Crystal record: Sc6Ru3Pt2 (Immm)

This crystal was built from Sc6Ir5 (Immm) by replacing 60% of the Ir by Ru in an ordered pattern, then replacing Ir by Pd, then replacing Pd by Pt.

The geometry is from r2SCAN (our DFT code, 500 eV cutoff) under symmetry constraints. Values from the hybrid HSE06 (our DFT code), PBEsol (GPAW) and the machine-learned potential PET-OMat-S follow a separate relaxation.

Computing times, on virtual CPUs of a shared AMD EPYC server
Method | k-points | One run
r2SCAN (our DFT code) | 7×7×7 | 93 s on 1 CPU
r2SCAN (VASP) | 7×7×7 | not given
PBEsol (GPAW) | 7×7×7 | not given
TM (VASP) | 7×7×7 | not given
r2SCAN+SOC (our DFT code) | 7×7×7 | 80 s on 4 CPUs
HSE06 (our DFT code) | 7×7×7 | 83 s on 12 CPUs
PET-OMat-S | n/a | under 1 s on 1 CPU
PBEsol+DMFT (w2dynamics) | 8×8×8 | not given
One run is the wall time to compute the 11-atom cell from scratch, at fixed geometry with those k-points, plus any analysis of its bands, orbitals and charges, which differs between methods. DMFT's k-points and times are for primitive cells, which can have fewer atoms, and one run covers its bands and all the iterations of its loop.

HSE06 tends to make a metal's bands too wide and its moments too large, so a GGA is often nearer to measurement. The density of states is a broadened average over interpolated bands, and can be 20% or more from the value at the Fermi level itself.

Method | Formation energy (eV/atom) | Volume per atom (Å³) | Bulk modulus (GPa) | Density of states within 0.4 eV of E_F (states/eV per atom)
r2SCAN | −0.838 | 17.95 | n/a | 0.46
HSE06 | −0.930 | 17.88 | n/a | 0.39
PBEsol | −0.740 | 17.52 | n/a | 0.49
PET-OMat-S | −0.744 | 18.27 | 116 | n/a

It has no band gap in r2SCAN. It has none in HSE06 either. Dynamical mean-field theory (PBEsol+DMFT in w2dynamics; U = 4.7 eV and J = 0.62 eV on Ru d) describes the paramagnet at 600 K. Such results depend on U and J. The paramagnet is a Fermi liquid. It has a mass enhancement of 1.0 and no large unscreened d moment.

At 0 K, PET-OMat-S finds no imaginary vibration in a supercell of 44 atoms.

Orthorhombic, Immm (No. 71), with a = 4.578 Å, b = 6.311 Å, c = 13.665 Å
Sc 4g (0, 0.260, 0), 8l (0, 0.245, 0.3365)
Ru 2b (1/2, 0, 0), 4j (0, 1/2, 0.1710)
Pt 4i (0, 0, 0.1646)